Sr2SF2 (P-3m1)

The starting structure is a calculated one, made by putting other elements into a structure from the Materials Project or the Crystallography Open Database and relaxing it with the learned potential PET-OMat.

How was it computed?
r2SCAN: meta-GGA DFT (VASP), gave the structure
HSE06: hybrid DFT (Quantum ESPRESSO), at the r2SCAN geometry

Computing times, on virtual CPUs of a shared Intel Xeon server
Method | k-points | One run
r2SCAN (VASP) | 8×8×4 | not given
GLLB-SC (GPAW) | 8×8×4 | 3.1 min on 2 CPUs
TASK (VASP) | 8×8×4 | not given
HSE06 (Quantum ESPRESSO) | 4×4×2 | not given
DD-r2SCANH (VASP) | 4×4×2 | not given
HSE06+BSE (VASP) | 8×8×4 | not given
One run is the wall time to compute the 5-atom cell from scratch, at fixed geometry with those k-points, plus any analysis of its bands, orbitals and charges, which differs between methods. One run of DD-r2SCANH (VASP) leaves out the run for its permittivity. The time of a method with +BSE in its name includes its semilocal bands and screening, but not the run whose gap it borrows.

The formation energy's elemental references include the S8 molecule. For the thermal conductivity, force constants were fitted to randomly displaced supercells, with k-meshes of their own, for the phonons' Boltzmann equation with three-phonon, four-phonon and isotope scattering. The crystal is perfect, ordered and at its 0 K volume, and conduction and scattering by electrons are left out. With r2SCAN or PBEsol, half of about 90 measured crystals came within a fifth and nine in ten within a factor of 2, not counting the softest and most anharmonic, for which no value is given. Where no program gave Born charges under r2SCAN, PBEsol's were used, which in eleven tests changed a value by up to 4%. A learned potential lacks long-range dipole forces, and is typically 10 to 25% from DFT.

Where are the atoms?
data_Sr2SF2
_symmetry_space_group_name_H-M 'P-3m1'
_symmetry_Int_Tables_number 164
_cell_length_a 4.166
_cell_length_b 4.166
_cell_length_c 6.899
_cell_angle_alpha 90
_cell_angle_beta 90
_cell_angle_gamma 120
loop_
_atom_site_label
_atom_site_fract_x
_atom_site_fract_y
_atom_site_fract_z
F1 0.6667 0.3333 0.3809
S1 0 0 0
Sr1 0.3333 0.6667 0.257

What does the calculation predict?
Band gap (eV): r2SCAN gives 3.92, HSE06 gives 4.55
Formation energy (eV/atom): r2SCAN gives −3.517
Volume per atom (Å³): r2SCAN gives 20.74
Mean lattice thermal conductivity at 300 K (W/(m K)): r2SCAN gives 6.03

In r2SCAN the gap is nearly direct; the valence edge is mainly S p. GLLB-SC in the program GPAW disagrees on the band gap, giving 6.93 eV. The hybrid DD-r2SCANH in the program VASP disagrees on the band gap, giving 5.86 eV. Excitons were added by the Bethe-Salpeter equation (HSE06+BSE, in VASP), on PBEsol bands moved rigidly to the gap of HSE06. The equation's k-mesh and limited bands can put its refractive index 5% off, or 10% near the absorption edge. HSE06's gap is often 1 to 3 eV too narrow in a wide-gap crystal, and about 1 eV in a thin film, which puts the excitons too low by as much, and an index up to 15% too high. In HSE06+BSE, the mean refractive index at 589 nm is 1.96.

What is known of its stability?
At 0 K, r2SCAN finds no imaginary vibration at the zone centre.